Crystal record: Er2CoSi2 (C2/m)

The starting structure is Materials Project mp-568728.

VASP relaxed the atoms and the lattice in PBE, with PBE PAW potentials (Si, Co, Er_3), a 520 eV cutoff, Gaussian smearing of 0.1 eV and 7×7×3 k-points along the computed cell's own vectors. The spins are collinear and spin–orbit coupling is left out, so no moment has an orbital part. An atom's moment is the part within a sphere round it, so the atoms' moments needn't add up to the cell's. In a test, a search of spin orders like the one below ended with antiparallel spins for three in four known antiferromagnets, and with parallel ones for seven in eight ferromagnets.

Computing times, on virtual CPUs of a shared Intel Xeon server
Method | k-points | Work | Runs | Total CPU time
PBE (VASP) | 7×7×3 | 1 cell of 10 atoms, relaxed | 6 | 5.5 h
A total includes any relaxation, mostly from another method's geometry, and further runs for band edges, spin states, other properties or references, whose cells and meshes can differ.

The 4f electrons of Er are frozen in the core, as in Er³⁺, so no computed moment includes theirs. By Hund's rules the free ion has 9 μB, from spin and orbit together, and a crystal's field can lower that. The PBE formation energy is against the pure elements, each relaxed by the same method, and has no fitted corrections. In a test on known compounds, such values lay typically 0.05 eV per atom from measured enthalpies, and over 0.18 in one case of ten. It doesn't show whether the crystal is stable against other compounds.

Net spin moment of the 10-atom cell, without the 4f electrons of Er: PBE gives 0.03 μB
Formation energy: PBE gives −0.779 eV/atom
Volume: PBE gives 18.33 Å³ per atom

In PBE the state given has no atom with a moment of 0.1 μB or more, and no gap or one of under 0.1 eV. Its spins started with sizes of 2.5 μB on Co. The crystal was first relaxed from a start with parallel spins, and two other patterns of signs were then tried at that geometry. The first state is the one given. The nearest other had no atom with a moment of 0.1 μB or more, with a net moment of 0.00 μB for this cell, and lay within 1 meV per atom of Co of it, above or below. So small a difference leaves the true order open. The relaxation kept the symmetry of the atoms and their starting spins. Any distortions of under 0.02 Å were then averaged out.

The crystal is monoclinic, C2/m (No. 12), with a = 10.309 Å, b = 4.107 Å, c = 9.903 Å, β = 119.1°. These and the sites are of the conventional cell, and the computed one has 10 atoms.

Element | Site | Position | Spin moment in PBE, without the 4f electrons of Er (μB)
Si | 4i | 0.4924, 0, 0.1254 | 0.00
Si | 4i | 0.3499, 0, 0.4334 | 0.00
Co | 4i | 0.2735, 0, 0.6235 | 0.01
Er | 4i | 0.0001, 0, 0.3287 | 0.00
Er | 4i | 0.1862, 0, 0.1068 | 0.00